Relaxed structures: Ta3W2Mo3P8

One point defect at a time was put into Ta3W2Mo3P8: P vacancy (site 8 of 8); W-on-Ta antisite (site 2 of 3). The perfect cell has 32 atoms. Its lattice was held, and the atoms relaxed.

Ta3W2Mo3P8 (Pm), relaxed in r2SCAN:
{"group": "Pm", "cell": {"a": 5.665, "b": 3.258, "c": 12.935, "beta": 90.0}, "sites": [["Mo", "1b", 0.5014, 0.5, 0.2497], ["Mo", "1b", 0.5015, 0.5, 0.7499], ["Mo", "1b", 0.5027, 0.5, 0.5022], ["P", "1a", 0.6609, 0, 0.3758], ["P", "1a", 0.6636, 0, 0.6268], ["P", "1a", 0.6664, 0, 0.1248], ["P", "1a", 0.6695, 0, 0.8725], ["P", "1b", 0.1646, 0.5, 0.873], ["P", "1b", 0.1661, 0.5, 0.1229], ["P", "1b", 0.1704, 0.5, 0.6282], ["P", "1b", 0.1724, 0.5, 0.3759], ["Ta", "1a", 0.9984, 0, 0.5016], ["Ta", "1a", 0.9985, 0, 0.2507], ["Ta", "1b", 0.5001, 0.5, 0.9979], ["W", "1a", 0.9981, 0, 0.9984], ["W", "1a", 0.9988, 0, 0.7498]]}

Ta3W2Mo3P8 (Pm), relaxed in PBEsol:
{"group": "Pm", "cell": {"a": 5.614, "b": 3.229, "c": 12.921, "beta": 90.0}, "sites": [["Mo", "1b", 0.501, 0.5, 0.2497], ["Mo", "1b", 0.5013, 0.5, 0.7498], ["Mo", "1b", 0.5023, 0.5, 0.5021], ["P", "1a", 0.6607, 0, 0.3758], ["P", "1a", 0.6633, 0, 0.6267], ["P", "1a", 0.6662, 0, 0.1251], ["P", "1a", 0.669, 0, 0.8723], ["P", "1b", 0.1649, 0.5, 0.8729], ["P", "1b", 0.1664, 0.5, 0.1232], ["P", "1b", 0.1707, 0.5, 0.6279], ["P", "1b", 0.1728, 0.5, 0.376], ["Ta", "1a", 0.9986, 0, 0.5015], ["Ta", "1a", 0.9989, 0, 0.2508], ["Ta", "1b", 0.5003, 0.5, 0.998], ["W", "1a", 0.998, 0, 0.9985], ["W", "1a", 0.9989, 0, 0.7497]]}

A neutral P vacancy (site 8 of 8) in Ta3W2Mo3P8 (Pm), 32-atom cell, relaxed in r2SCAN:
31
Lattice="0 -6.5156 0 5.6649 -3.2578 0.0001 0.0002 3.2578 12.9351" pbc="T T T"
W 0.018 -3.249 0.01
W 0.018 -0.009 0.01
P 4.763 -8.145 1.535
P 1.897 -6.543 1.594
P 4.752 -4.887 1.577
P 1.897 -3.231 1.594
Mo 2.821 -4.887 3.222
Ta 0.014 -3.27 3.243
Mo 2.85 -1.629 3.215
Ta 0.014 0.013 3.243
P 4.68 -4.887 4.844
P 1.923 -3.254 4.863
P 4.689 -1.629 4.876
P 1.923 -0.004 4.863
Ta 5.657 -6.498 6.49
Mo 2.813 -4.887 6.501
Ta 5.657 -3.275 6.49
Mo 2.814 -1.629 6.506
P 1.876 -3.273 8.129
P 1.876 0.015 8.129
P 4.672 -4.887 8.187
P 4.724 -1.629 8.157
W 5.644 -6.477 9.69
Mo 2.799 -4.887 9.681
W 5.644 -3.297 9.69
Mo 2.826 -1.629 9.703
P 1.858 -3.258 11.27
P 4.752 -1.629 11.296
P 1.858 0 11.27
Ta 2.897 -4.887 12.89
Ta 2.84 -1.629 12.903

A neutral P vacancy (site 8 of 8) in Ta3W2Mo3P8 (Pm), 32-atom cell, relaxed in PBEsol:
31
Lattice="0 -6.4588 0 5.6137 -3.2294 0.0001 0.0003 3.2294 12.9211" pbc="T T T"
W 0.014 -6.46 0.002
W 0.014 -3.229 0.002
P 4.716 -8.073 1.547
P 1.879 -6.488 1.592
P 4.709 -4.844 1.576
P 1.879 -3.2 1.592
Mo 2.798 -4.844 3.217
Ta 0.014 -3.239 3.24
Mo 2.826 -1.615 3.212
Ta 0.014 0.009 3.24
P 4.634 -4.844 4.841
P 1.909 -3.225 4.858
P 4.644 -1.615 4.872
P 1.909 -0.005 4.858
Ta 5.607 -6.445 6.483
Mo 2.788 -4.844 6.494
Ta 5.607 -3.243 6.483
Mo 2.792 -1.615 6.502
P 1.859 -3.246 8.125
P 4.683 -1.615 8.149
P 1.859 0.017 8.125
P 4.629 -4.844 8.16
W 5.586 -6.411 9.686
Mo 2.787 -4.844 9.675
W 5.586 -3.277 9.686
Mo 2.801 -1.615 9.692
P 1.843 -3.23 11.256
P 4.707 -1.615 11.28
P 1.843 0.001 11.256
Ta 2.877 -4.844 12.868
Ta 2.813 -1.615 12.89

A neutral W-on-Ta antisite (site 2 of 3) in Ta3W2Mo3P8 (Pm), 32-atom cell, relaxed in r2SCAN:
32
Lattice="0 -6.5156 0 5.6649 -3.2578 0.0001 0.0002 3.2578 12.9351" pbc="T T T"
P 4.724 -8.146 1.595
P 1.89 -6.516 1.62
P 4.724 -4.885 1.595
P 1.891 -3.258 1.621
Mo 2.826 -4.893 3.245
Mo 2.826 -1.623 3.245
Ta 0.005 -3.258 3.254
Ta 0.013 0 3.25
P 4.695 -4.873 4.882
P 1.921 -3.258 4.86
P 4.695 -1.643 4.882
P 1.904 0 4.882
Mo 2.819 -4.883 6.493
Ta 0.01 -3.258 6.49
Mo 2.819 -1.632 6.493
W 0.009 0 6.493
P 4.706 -4.872 8.104
P 1.904 -3.258 8.11
P 4.706 -1.644 8.104
P 1.887 0 8.087
Mo 2.829 -4.893 9.684
W 0 -3.258 9.689
Mo 2.829 -1.623 9.684
W 0.006 0 9.692
P 4.734 -4.887 11.288
P 1.873 -3.258 11.277
P 4.734 -1.629 11.288
P 1.873 0 11.28
Ta 2.831 -4.888 12.907
W 0.011 -3.258 12.912
Ta 2.831 -1.628 12.907
W 0.011 0 12.917

A neutral W-on-Ta antisite (site 2 of 3) in Ta3W2Mo3P8 (Pm), 32-atom cell, relaxed in PBEsol:
32
Lattice="0 -6.4588 0 5.6137 -3.2294 0.0001 0.0003 3.2294 12.9211" pbc="T T T"
P 4.679 -8.075 1.597
P 1.874 -6.459 1.622
P 4.679 -4.842 1.597
P 1.875 -3.229 1.624
Mo 2.803 -4.85 3.242
Mo 2.803 -1.609 3.242
Ta 0.01 0 3.247
Ta 0.003 -3.229 3.251
P 4.65 -4.831 4.878
P 1.904 -3.229 4.856
P 4.65 -1.627 4.878
P 1.889 0 4.876
Mo 2.794 -4.84 6.486
Ta 0.011 -3.229 6.482
Mo 2.794 -1.619 6.486
W 0.009 0 6.484
P 4.661 -4.83 8.092
P 1.889 -3.229 8.099
P 4.661 -1.628 8.092
P 1.874 0 8.078
Mo 2.804 -4.85 9.674
W 0 -3.229 9.676
Mo 2.804 -1.609 9.674
W 0.006 0 9.679
P 4.689 -4.844 11.275
P 1.858 -3.229 11.261
P 4.689 -1.615 11.275
P 1.859 0 11.265
Ta 2.804 -4.845 12.894
W 0.012 -3.229 12.899
Ta 2.804 -1.614 12.894
W 0.012 0 12.904
